Computed properties of AgCdICl2 (Cm)

This crystal was modelled from AgCdCl3 (C2/m) by replacing 33.3% of the Cl by I in an ordered pattern.

We optimised the atoms and lattice with plane-wave PBEsol, keeping the symmetry. We then ran the hybrid HSE06 on the result. For comparison we relaxed it with the machine-learned potential PET-OMAD-S.

Computing times, on virtual CPUs of a shared AMD EPYC server
Method | k-points | One run
PBEsol | 6×4×6 | 2 min on 1 CPU
r2SCAN | 6×4×6 | 1.9 min on 1 CPU
HSE06 | 4×2×4 | 95 s on 2 CPUs
PET-OMAD-S | n/a | under 1 s on 1 CPU
One run is the wall time to compute the 10-atom cell from scratch, at fixed geometry with those k-points, plus any analysis of its bands, orbitals and charges, which differs between methods.

An atom moved by 1.3 Å as the cell relaxed, so its bonds may not be those that it was built with. Spin-orbit coupling is left out of the properties listed below, though the crystal holds I. The formation energy's elemental references include the I2 molecule.

Property | PBEsol | HSE06 | PET-OMAD-S
Band gap (eV) | 1.29 | 2.52 | n/a
Formation energy (eV/atom) | −0.760 | n/a | −0.727
Volume per atom (Å³) | 28.71 | n/a | 28.69
Harmonic-mean electron mass (m_e) | 0.280 | n/a | n/a

In PBEsol the gap is direct; the valence edge is mainly I p and Ag d.

At 0 K, PBEsol finds a vibration that is very soft or unstable.

The crystal is monoclinic (Cm). Its primitive cell in JSON:
{"lattice_angstrom": [[0.0, 4.0453, 0.0], [-1.7735, 0.0, 7.8117], [9.1743, -2.0227, -0.394]], "species": ["Cl", "Cl", "Cl", "Cl", "I", "I", "Ag", "Ag", "Cd", "Cd"], "fractional": [[0.1602, 0.0889, 0.3203], [0.8015, 0.9918, 0.6029], [0.8292, 0.4287, 0.6585], [0.5156, 0.741, 0.0313], [0.192, 0.6179, 0.3839], [0.4744, 0.2249, 0.9487], [0.0812, 0.3202, 0.1625], [0.9792, 0.5276, 0.9583], [0.3105, 0.214, 0.6211], [0.6562, 0.845, 0.3124]]}